Crystal record: Mn3Pd2PtNi6 (C2/m)

This crystal was built from FePtNi2 (P4/mmm) by replacing Fe by Mn, then replacing 66.7% of the Pt by Pd in an ordered pattern.

How was it computed?
The geometry is from r2SCAN (500 eV cutoff) under symmetry constraints. Values from PBEsol and the machine-learned potential SevenNet-0 follow a separate relaxation.

Computing times, on virtual CPUs of a shared AMD EPYC server
Method | k-points | One run
r2SCAN | 7×7×5 | 2.9 min on 2 CPUs
PBEsol | 7×7×5 | 93 s on 2 CPUs
r2SCAN+rVV10 | 7×7×5 | 76 s on 2 CPUs
HSE03 | 7×7×5 | 4.7 min on 16 CPUs
HSE06 | 7×7×5 | 4.2 min on 16 CPUs
SevenNet-0 | n/a | under 1 s on 1 CPU
PBEsol+DMFT (w2dynamics) | 8×8×6 | not given
One run is the wall time to compute the 12-atom cell from scratch, at fixed geometry with those k-points, plus any analysis of its bands, orbitals and charges, which differs between methods. DMFT's k-points and times are for primitive cells, which can have fewer atoms, and one run covers its bands and all the iterations of its loop.

r2SCAN tends to overstate a metal's moments. The formation energy's elemental references include antiferromagnetic fcc Mn. The density of states is a broadened average over interpolated bands, and can be 20% or more from the value at the Fermi level itself. The spins were started parallel, and another order may lie lower.

Where are the atoms?
Monoclinic, C2/m (No. 12), with a = 8.989 Å, b = 5.230 Å, c = 6.384 Å, β = 90.5°
Mn 4i (0.333, 0, 0.333), 2a (0, 0, 0)
Ni 8j (0.083, 1/4, 0.333), 4e (1/4, 1/4, 0)
Pd 4i (0.167, 0, 0.665)
Pt 2b (0, 1/2, 0)

What does the calculation predict?
Formation energy (eV/atom): r2SCAN gives −0.273, PBEsol gives −0.122, SevenNet-0 gives −0.113
Spin moment per atom (μB): r2SCAN gives 1.37, PBEsol gives 1.18
Volume per atom (Å³): r2SCAN gives 12.50, PBEsol gives 12.03, SevenNet-0 gives 12.55
Bulk modulus (GPa): PBEsol gives 200, SevenNet-0 gives 126
Density of states within 0.4 eV of E_F (states/eV per atom): r2SCAN gives 0.64, PBEsol gives 1.09
Shear modulus (GPa): PBEsol gives 99, SevenNet-0 gives 51
Debye temperature from elasticity (K): PBEsol gives 442, SevenNet-0 gives 319

It has no band gap in r2SCAN. Dynamical mean-field theory (PBEsol+DMFT in w2dynamics; U = 6 eV and J = 0.76 eV on Mn d; U = 8.5 eV and J = 0.93 eV on Ni d; U = 5.1 eV and J = 0.7 eV on Pd d) describes the paramagnet at 600 K. Such results depend on U and J. The paramagnet is a metal whose carriers scatter off the localised d electrons of Mn, so no mass enhancement is given. It has unscreened d moments of up to 3.7 μB.

What is known of its stability?
At 0 K, r2SCAN finds no imaginary vibration at the zone centre.